Relaxed structures: ScTiCu4GaAl

In ScTiCu4GaAl, one Al atom in 4 was replaced by Ge, Sn or Pb. All runs used one cell of 32 atoms, in which the atoms and the lattice relaxed.

ScTiCu4GaAl (P4/mmm), relaxed in r2SCAN:
{"group": "P4/mmm", "cell": {"a": 4.259, "c": 6.125}, "sites": [["Al", "1b", 0, 0, 0.5], ["Cu", "4i", 0, 0.5, 0.2634], ["Ga", "1c", 0.5, 0.5, 0], ["Sc", "1a", 0, 0, 0], ["Ti", "1d", 0.5, 0.5, 0.5]]}

ScTiCu4GaAl (P4/mmm), relaxed in PBEsol:
{"group": "P4/mmm", "cell": {"a": 4.238, "c": 6.093}, "sites": [["Al", "1b", 0, 0, 0.5], ["Cu", "4i", 0, 0.5, 0.2624], ["Ga", "1c", 0.5, 0.5, 0], ["Sc", "1a", 0, 0, 0], ["Ti", "1d", 0.5, 0.5, 0.5]]}

ScTiCu4GaAl (P4/mmm), relaxed in HSE06:
{"group": "P4/mmm", "cell": {"a": 4.284, "c": 6.163}, "sites": [["Al", "1b", 0, 0, 0.5], ["Cu", "4i", 0, 0.5, 0.2628], ["Ga", "1c", 0.5, 0.5, 0], ["Sc", "1a", 0, 0, 0], ["Ti", "1d", 0.5, 0.5, 0.5]]}

Ge substituting for Al in ScTiCu4GaAl (P4/mmm), 1 in 4, relaxed in r2SCAN:
{"group": "I4/mmm", "cell": {"a": 8.527, "c": 12.21}, "sites": [["Al", "2b", 0, 0, 0.5], ["Al", "4c", 0, 0.5, 0], ["Cu", "16n", 0, 0.2484, 0.3821], ["Cu", "16n", 0, 0.2533, 0.1198], ["Ga", "8f", 0.25, 0.25, 0.25], ["Ge", "2a", 0, 0, 0], ["Sc", "4d", 0, 0.5, 0.25], ["Sc", "4e", 0, 0, 0.2482], ["Ti", "8h", 0.2494, 0.2494, 0]]}

Ge substituting for Al in ScTiCu4GaAl (P4/mmm), 1 in 4, relaxed in PBEsol:
{"group": "I4/mmm", "cell": {"a": 8.491, "c": 12.135}, "sites": [["Al", "2b", 0, 0, 0.5], ["Al", "4c", 0, 0.5, 0], ["Cu", "16n", 0, 0.2484, 0.3816], ["Cu", "16n", 0, 0.253, 0.1202], ["Ga", "8f", 0.25, 0.25, 0.25], ["Ge", "2a", 0, 0, 0], ["Sc", "4d", 0, 0.5, 0.25], ["Sc", "4e", 0, 0, 0.2481], ["Ti", "8h", 0.2493, 0.2493, 0]]}

Ge substituting for Al in ScTiCu4GaAl (P4/mmm), 1 in 4, relaxed in HSE06:
{"group": "I4/mmm", "cell": {"a": 8.565, "c": 12.317}, "sites": [["Al", "2b", 0, 0, 0.5], ["Al", "4c", 0, 0.5, 0], ["Cu", "16n", 0, 0.2486, 0.3817], ["Cu", "16n", 0, 0.2527, 0.1199], ["Ga", "8f", 0.25, 0.25, 0.25], ["Ge", "2a", 0, 0, 0], ["Sc", "4d", 0, 0.5, 0.25], ["Sc", "4e", 0, 0, 0.2486], ["Ti", "8h", 0.2497, 0.2497, 0]]}

Sn substituting for Al in ScTiCu4GaAl (P4/mmm), 1 in 4, relaxed in r2SCAN:
{"group": "I4/mmm", "cell": {"a": 8.556, "c": 12.316}, "sites": [["Al", "2b", 0, 0, 0.5], ["Al", "4c", 0, 0.5, 0], ["Cu", "16n", 0, 0.2498, 0.3819], ["Cu", "16n", 0, 0.2589, 0.1229], ["Ga", "8f", 0.25, 0.25, 0.25], ["Sc", "4d", 0, 0.5, 0.25], ["Sc", "4e", 0, 0, 0.2506], ["Sn", "2a", 0, 0, 0], ["Ti", "8h", 0.2492, 0.2492, 0.5]]}

Sn substituting for Al in ScTiCu4GaAl (P4/mmm), 1 in 4, relaxed in PBEsol:
{"group": "I4/mmm", "cell": {"a": 8.516, "c": 12.244}, "sites": [["Al", "2b", 0, 0, 0.5], ["Al", "4c", 0, 0.5, 0], ["Cu", "16n", 0, 0.2496, 0.3815], ["Cu", "16n", 0, 0.2587, 0.1234], ["Ga", "8f", 0.25, 0.25, 0.25], ["Sc", "4d", 0, 0.5, 0.25], ["Sc", "4e", 0, 0, 0.2504], ["Sn", "2a", 0, 0, 0], ["Ti", "8h", 0.2496, 0.2496, 0.5]]}

Sn substituting for Al in ScTiCu4GaAl (P4/mmm), 1 in 4, relaxed in HSE06:
{"group": "I4/mmm", "cell": {"a": 8.599, "c": 12.408}, "sites": [["Al", "2b", 0, 0, 0.5], ["Al", "4c", 0, 0.5, 0], ["Cu", "16n", 0, 0.2499, 0.3815], ["Cu", "16n", 0, 0.258, 0.1226], ["Ga", "8f", 0.25, 0.25, 0.25], ["Sc", "4d", 0, 0.5, 0.25], ["Sc", "4e", 0, 0, 0.2509], ["Sn", "2a", 0, 0, 0], ["Ti", "8h", 0.2487, 0.2487, 0.5]]}

Pb substituting for Al in ScTiCu4GaAl (P4/mmm), 1 in 4, relaxed in r2SCAN:
{"group": "I4/mmm", "cell": {"a": 8.579, "c": 12.335}, "sites": [["Al", "2b", 0, 0, 0.5], ["Al", "4c", 0, 0.5, 0], ["Cu", "16n", 0, 0.2499, 0.3818], ["Cu", "16n", 0, 0.2625, 0.1245], ["Ga", "8f", 0.25, 0.25, 0.25], ["Pb", "2a", 0, 0, 0], ["Sc", "4d", 0, 0.5, 0.25], ["Sc", "4e", 0, 0, 0.2511], ["Ti", "8h", 0.2483, 0.2483, 0.5]]}

Pb substituting for Al in ScTiCu4GaAl (P4/mmm), 1 in 4, relaxed in PBEsol:
{"group": "I4/mmm", "cell": {"a": 8.538, "c": 12.264}, "sites": [["Al", "2b", 0, 0, 0.5], ["Al", "4c", 0, 0.5, 0], ["Cu", "16n", 0, 0.2497, 0.3814], ["Cu", "16n", 0, 0.2622, 0.125], ["Ga", "8f", 0.25, 0.25, 0.25], ["Pb", "2a", 0, 0, 0], ["Sc", "4d", 0, 0.5, 0.25], ["Sc", "4e", 0, 0, 0.2509], ["Ti", "8h", 0.2488, 0.2488, 0.5]]}

Pb substituting for Al in ScTiCu4GaAl (P4/mmm), 1 in 4, relaxed in HSE06:
{"group": "I4/mmm", "cell": {"a": 8.62, "c": 12.427}, "sites": [["Al", "2b", 0, 0, 0.5], ["Al", "4c", 0, 0.5, 0], ["Cu", "16n", 0, 0.25, 0.3813], ["Cu", "16n", 0, 0.2612, 0.124], ["Ga", "8f", 0.25, 0.25, 0.25], ["Pb", "2a", 0, 0, 0], ["Sc", "4d", 0, 0.5, 0.25], ["Sc", "4e", 0, 0, 0.2514], ["Ti", "8h", 0.2477, 0.2477, 0.5]]}
